Triclinic GeCO4 from first principles

This crystal was built from SiO2 (P1) by replacing 50% of the Si by C in an ordered pattern, then replacing Si by Ge.

We optimised the atoms and lattice with plane-wave PBEsol in Quantum ESPRESSO. We then ran the hybrid HSE06@PBE (GPAW) on the result. For comparison we relaxed it with the machine-learned potential MACE-MPA-0.

Computing times, on virtual CPUs of a shared server
Method | k-points | One run
PBEsol (Quantum ESPRESSO) | 7×5×5 | 2.3 min on 6 CPUs
r2SCAN (VASP) | 7×5×5 | not given
HSE06@PBE (GPAW) | 4×3×3 | not given
MACE-MPA-0 | n/a | under 1 s on 1 CPU
One run is the wall time to compute the 12-atom cell from scratch, at fixed geometry with those k-points, plus any analysis of its bands, orbitals and charges, which differs between methods.

The formation energy's elemental references include diamond-cubic C.

data_GeCO4
_symmetry_space_group_name_H-M 'P1'
_symmetry_Int_Tables_number 1
_cell_length_a 4.463
_cell_length_b 6.152
_cell_length_c 6.362
_cell_angle_alpha 105.36
_cell_angle_beta 104.64
_cell_angle_gamma 107.86
loop_
_atom_site_label
_atom_site_fract_x
_atom_site_fract_y
_atom_site_fract_z
O1 0.9593 0.2877 0.3708
O2 0.4964 0.6362 0.9275
O3 0.9622 0.95 0.9327
O4 0.4412 0.809 0.6615
O5 0.4006 0.4478 0.1755
O6 0.6744 0.3265 0.9348
O7 0.75 0.569 0.6633
O8 0.9267 0.6963 0.2569
C1 0.629 0.5238 0.0714
C2 0.6674 0.7411 0.7944
Ge1 0.9777 0.238 0.0887
Ge2 0.0143 0.5969 0.4993

Property | Method and value
Band gap (eV) | PBEsol gives 4.13, HSE06@PBE gives 6.14
Formation energy (eV/atom) | PBEsol gives −1.331, MACE-MPA-0 gives −1.373
Volume per atom (Å³) | PBEsol gives 12.44, MACE-MPA-0 gives 13.17
Bulk modulus (GPa) | MACE-MPA-0 gives 49

In PBEsol the gap is indirect; the valence edge is mainly O p; the conduction edge is mainly Ge s and O p.

At 0 K, MACE-MPA-0 finds no imaginary vibration in a supercell of 24 atoms.